Relaxed structures: Mo2SeTe3

In Mo2SeTe3, one Te atom in 12 (site 1 of 3) was replaced by Br or Sb. All runs used one cell of 24 atoms, in which the atoms and the lattice relaxed.

Mo2SeTe3 (Pmm2), relaxed in r2SCAN+rVV10 (VASP):
{"group": "Pmm2", "cell": {"a": 3.486, "b": 14.024, "c": 6.036}, "sites": [["Mo", "1a", 0, 0, 0.6534], ["Mo", "1b", 0, 0.5, 0.3336], ["Mo", "1c", 0.5, 0, 0.1773], ["Mo", "1d", 0.5, 0.5, 0.8353], ["Se", "2g", 0, 0.1164, 0.3307], ["Te", "2g", 0, 0.3706, 0.6672], ["Te", "2h", 0.5, 0.1274, 0.8337], ["Te", "2h", 0.5, 0.3699, 0.1685]]}

Mo2SeTe3 (Pmm2), relaxed in LDA (CP2K):
{"group": "Pmm2", "cell": {"a": 3.452, "b": 13.724, "c": 5.973}, "sites": [["Mo", "1a", 0, 0, 0.653], ["Mo", "1b", 0, 0.5, 0.3331], ["Mo", "1c", 0.5, 0, 0.1782], ["Mo", "1d", 0.5, 0.5, 0.8355], ["Se", "2g", 0, 0.1185, 0.331], ["Te", "2g", 0, 0.3679, 0.667], ["Te", "2h", 0.5, 0.1301, 0.8337], ["Te", "2h", 0.5, 0.367, 0.1685]]}

Br substituting for Te (site 1 of 3) in Mo2SeTe3 (Pmm2), 1 in 12, relaxed in rev-vdW-DF2 (VASP):
24
Lattice="-3.457 -0.0145 -5.9812 3.457 -0.0145 -5.9812 0 -13.9361 -0.0351" pbc="T T T"
Se 0 -12.291 -10.007
Se 0 -1.666 -9.971
Mo 0 -7.016 -9.78
Mo 0 -13.948 -8.072
Br 0 -8.926 -8.006
Te 0 -4.951 -8.018
Mo -1.528 -7.005 -7.104
Mo 1.528 -7.005 -7.104
Te -1.727 -12.13 -7.004
Te 1.727 -12.13 -7.004
Te -1.735 -1.813 -6.955
Te 1.735 -1.813 -6.955
Te -1.747 -8.809 -5.011
Te 1.747 -8.809 -5.011
Te -1.77 -5.216 -5.032
Te 1.77 -5.216 -5.032
Mo -1.724 -13.931 -4.942
Mo 1.724 -13.931 -4.942
Se 0 -12.267 -4.029
Mo 0 -6.993 -4.019
Se 0 -1.659 -3.986
Mo 0 -13.925 -2.097
Te 0 -8.781 -1.987
Te 0 -5.222 -1.972

Br substituting for Te (site 1 of 3) in Mo2SeTe3 (Pmm2), 1 in 12, relaxed in LDA (CP2K):
24
Lattice="-3.43 -0.0175 -5.9328 3.43 -0.0175 -5.9328 0 -13.7941 -0.0422" pbc="T T T"
Se 0 -12.174 -9.928
Se 0 -1.641 -9.883
Mo 0 -6.956 -9.684
Mo 0 -13.806 -8.012
Te 0 -4.882 -7.963
Br 0 -8.856 -7.947
Mo -1.5 -6.944 -7.071
Mo 1.5 -6.944 -7.071
Te -1.714 -12.005 -6.95
Te 1.714 -12.005 -6.95
Te -1.722 -1.794 -6.891
Te 1.722 -1.794 -6.891
Te -1.738 -8.721 -4.982
Te 1.738 -8.721 -4.982
Te -1.76 -5.18 -5.005
Te 1.76 -5.18 -5.005
Mo -1.711 -13.787 -4.899
Mo 1.711 -13.787 -4.899
Se 0 -12.147 -3.998
Mo 0 -6.93 -3.994
Se 0 -1.63 -3.947
Mo 0 -13.779 -2.086
Te 0 -8.697 -1.977
Te 0 -5.179 -1.964

Sb substituting for Te (site 1 of 3) in Mo2SeTe3 (Pmm2), 1 in 12, relaxed in rev-vdW-DF2 (VASP) (doubtful):
24
Lattice="-3.4644 0.0038 -6.0083 3.4644 0.0038 -6.0083 0 -13.8147 0.0105" pbc="T T T"
Se 0 -12.138 -10.012
Mo 0 -6.907 -9.995
Se 0 -1.629 -10.025
Mo 0 -13.79 -8.073
Sb 0 -8.862 -8.016
Te 0 -5.054 -8.011
Te -1.732 -11.986 -6.995
Te 1.732 -11.986 -6.995
Mo -1.68 -6.908 -6.989
Mo 1.68 -6.908 -6.989
Te -1.733 -1.785 -7.006
Te 1.733 -1.785 -7.006
Te -1.733 -8.768 -4.994
Te 1.733 -8.768 -4.994
Te -1.731 -5.063 -4.995
Te 1.731 -5.063 -4.995
Mo -1.732 -13.793 -4.931
Mo 1.732 -13.793 -4.931
Se 0 -12.14 -4.005
Mo 0 -6.926 -4.028
Se 0 -1.634 -4.018
Mo 0 -13.796 -2.068
Te 0 -8.721 -1.994
Te 0 -5.111 -1.992

Sb substituting for Te (site 1 of 3) in Mo2SeTe3 (Pmm2), 1 in 12, relaxed in r2SCAN+rVV10 (VASP):
24
Lattice="-3.467 0.0019 -6.0184 3.467 0.0019 -6.0184 0 -14.0663 0.006" pbc="T T T"
Se 0 -12.423 -10.035
Mo 0 -7.021 -10.004
Se 0 -1.627 -10.039
Mo 0 -14.055 -8.09
Sb 0 -8.984 -8.031
Te 0 -5.164 -8.027
Te -1.736 -12.265 -7.007
Te 1.736 -12.265 -7.007
Mo -1.658 -7.02 -7.007
Mo 1.658 -7.02 -7.007
Te -1.734 -1.785 -7.016
Te 1.734 -1.785 -7.016
Te -1.735 -8.87 -5.004
Te 1.735 -8.87 -5.004
Te -1.733 -5.194 -5.008
Te 1.733 -5.194 -5.008
Mo -1.733 -14.062 -4.943
Mo 1.733 -14.062 -4.943
Se 0 -12.424 -4.016
Mo 0 -7.039 -4.047
Se 0 -1.631 -4.023
Mo 0 -14.062 -2.075
Te 0 -8.812 -2.001
Te 0 -5.249 -1.998

Sb substituting for Te (site 1 of 3) in Mo2SeTe3 (Pmm2), 1 in 12, relaxed in LDA (CP2K):
24
Lattice="-3.4508 -0.0031 -5.9676 3.4508 -0.0031 -5.9676 0 -13.5253 -0.0053" pbc="T T T"
Se 0 -11.866 -9.962
Se 0 -1.592 -9.965
Mo 0 -6.806 -9.928
Mo 0 -13.493 -8.047
Te 0 -4.982 -7.956
Sb 0 -8.677 -7.949
Te -1.719 -11.707 -6.977
Te 1.719 -11.707 -6.977
Mo -1.708 -6.801 -6.956
Mo 1.708 -6.801 -6.956
Te -1.727 -1.75 -6.962
Te 1.727 -1.75 -6.962
Te -1.728 -8.62 -4.963
Te 1.728 -8.62 -4.963
Te -1.726 -4.979 -4.96
Te 1.726 -4.979 -4.96
Mo -1.726 -13.482 -4.913
Mo 1.726 -13.482 -4.913
Se 0 -11.863 -4
Mo 0 -6.812 -3.981
Se 0 -1.585 -3.997
Mo 0 -13.484 -2.08
Te 0 -8.599 -1.98
Te 0 -4.992 -1.987
